Relaxed structures: RuCuAl4

Shear strain was applied to RuCuAl4 between [100] and [001]. The strain is the decrease of the right angle between them, in hundredths of a radian. Only the atoms relaxed in the strained cells.

RuCuAl4 (P4/mmm), +2.25% shear strain between [100] and [001], relaxed in PBEsol (VASP):
{"group": "P2/m", "cell": {"a": 4.266, "b": 4.266, "c": 5.396, "beta": 91.29}, "sites": [["Al", "2m", 0.4975, 0, 0.7533], ["Al", "2n", 0.0057, 0.5, 0.2469], ["Cu", "1c", 0, 0, 0.5], ["Ru", "1a", 0, 0, 0]]}

RuCuAl4 (P4/mmm), +4.5% shear strain between [100] and [001], relaxed in PBEsol (VASP):
{"group": "P2/m", "cell": {"a": 4.267, "b": 4.266, "c": 5.397, "beta": 92.58}, "sites": [["Al", "2m", 0.4951, 0, 0.7535], ["Al", "2n", 0.0111, 0.5, 0.2472], ["Cu", "1c", 0, 0, 0.5], ["Ru", "1a", 0, 0, 0]]}

RuCuAl4 (P4/mmm), +6.75% shear strain between [100] and [001], relaxed in PBEsol (VASP):
{"group": "P2/m", "cell": {"a": 4.268, "b": 4.266, "c": 5.399, "beta": 93.87}, "sites": [["Al", "2m", 0.4929, 0, 0.7538], ["Al", "2n", 0.0163, 0.5, 0.2477], ["Cu", "1c", 0, 0, 0.5], ["Ru", "1a", 0, 0, 0]]}
